Relaxed structures: RuCo3Si8

In RuCo3Si8 at 7.5 GPa, every Ru atom was replaced by Ni, Pd or Ir. Each began in the structure of RuCo3Si8, and the atoms and the lattice relaxed at 7.5 GPa within its symmetry.

NiCo3Si8 (R-3m), at 7.5 GPa, relaxed in PBE:
{"group": "R-3m", "cell": {"a": 3.745, "c": 36.805}, "sites": [["Co", "3a", 0, 0, 0], ["Co", "6c", 0, 0, 0.2497], ["Ni", "3b", 0, 0, 0.5], ["Si", "6c", 0, 0, 0.062], ["Si", "6c", 0, 0, 0.1885], ["Si", "6c", 0, 0, 0.3124], ["Si", "6c", 0, 0, 0.4362]]}

PdCo3Si8 (R-3m), at 7.5 GPa, relaxed in PBE:
{"group": "R-3m", "cell": {"a": 3.771, "c": 38.094}, "sites": [["Co", "3a", 0, 0, 0], ["Co", "6c", 0, 0, 0.2531], ["Pd", "3b", 0, 0, 0.5], ["Si", "6c", 0, 0, 0.0596], ["Si", "6c", 0, 0, 0.1948], ["Si", "6c", 0, 0, 0.3136], ["Si", "6c", 0, 0, 0.4325]]}

IrCo3Si8 (R-3m), at 7.5 GPa, relaxed in PBE:
{"group": "R-3m", "cell": {"a": 3.767, "c": 38.025}, "sites": [["Co", "3a", 0, 0, 0], ["Co", "6c", 0, 0, 0.2532], ["Ir", "3b", 0, 0, 0.5], ["Si", "6c", 0, 0, 0.06], ["Si", "6c", 0, 0, 0.1945], ["Si", "6c", 0, 0, 0.3136], ["Si", "6c", 0, 0, 0.4336]]}

IrCo3Si8 (R-3m), at 7.5 GPa, relaxed in r2SCAN:
{"group": "R-3m", "cell": {"a": 3.74, "c": 37.765}, "sites": [["Co", "3a", 0, 0, 0], ["Co", "6c", 0, 0, 0.2532], ["Ir", "3b", 0, 0, 0.5], ["Si", "6c", 0, 0, 0.06], ["Si", "6c", 0, 0, 0.1947], ["Si", "6c", 0, 0, 0.3135], ["Si", "6c", 0, 0, 0.4335]]}
